Relaxed structures: CsMnI3

One point defect at a time was put into CsMnI3: Mn vacancy; I vacancy. The perfect cell has 30 atoms. Its lattice was held, and the atoms relaxed.

A neutral Mn vacancy in CsMnI3 (P63/mmc), 30-atom cell, spin-polarized, relaxed in PBE (VASP):
29
Lattice="-8.3792 0 -6.9612 4.1896 7.2566 -6.9612 4.1896 -7.2566 -6.9612" pbc="T T T"
Mn -0.148 -0.149 -17.568
I -1.904 1.09 -15.816
I 0.034 -2.177 -15.706
I 2.105 1.302 -15.388
Mn 0.11 0.132 -13.844
I -2.034 -1.07 -12.259
Cs 4.357 2.335 -12.257
I 6.217 -1.394 -12.066
I 1.955 -1.175 -12.103
Cs -4.235 2.42 -12.083
I -0.131 2.422 -12.124
I -4.13 -5.125 -11.975
Cs -0.075 -4.942 -11.948
I -2.21 6.09 -11.87
Mn -0.098 0.085 -10.438
Cs -4.258 -2.428 -9.002
I -6.368 1.026 -8.986
I 4.252 4.976 -8.987
I 2.08 -5.956 -8.802
Cs 4.161 -2.486 -8.811
I -0.158 -2.263 -8.797
I 1.98 1.284 -8.776
I -2.044 1.216 -8.598
Cs 0.09 5.077 -8.635
Mn 0.155 -0.07 -7.033
I 2.186 -1.341 -5.572
I -1.855 -1.132 -5.106
I 0.071 2.122 -5.124
Mn -0.131 0.055 -3.307

A neutral I vacancy in CsMnI3 (P63/mmc), 30-atom cell, spin-polarized, relaxed in PBE (VASP):
29
Lattice="-8.3792 0 -6.9612 4.1896 7.2566 -6.9612 4.1896 -7.2566 -6.9612" pbc="T T T"
Mn -0.014 -0.26 -17.088
I -2.015 1.191 -15.693
I 1.955 1.25 -15.713
I 0.003 -2.529 -15.596
Mn -0.045 0.01 -13.929
Cs 3.963 2.465 -12.268
I -2.036 -1.245 -12.204
I 2.018 -1.119 -12.236
I 6.456 -0.825 -12.187
Cs -4.189 2.334 -12.183
I -0.1 2.343 -12.171
I -2.266 6.429 -12.176
Cs 0.226 -4.792 -12.097
Mn -0.034 -0.027 -10.448
Cs 4.181 -2.31 -8.873
I 4.187 4.728 -8.768
I 2.233 -6.009 -8.652
I 0.001 -2.361 -8.702
I -2.017 1.128 -8.68
I 2.017 1.129 -8.724
I -6.366 1.193 -8.668
Cs 0 4.812 -8.703
Cs -4.182 -2.311 -8.529
Mn 4.203 6.997 -7.275
Mn 0.035 -0.026 -6.955
I 2.037 -1.243 -5.198
I -2.017 -1.12 -5.169
I 0.099 2.344 -5.233
Mn 0.045 0.011 -3.473
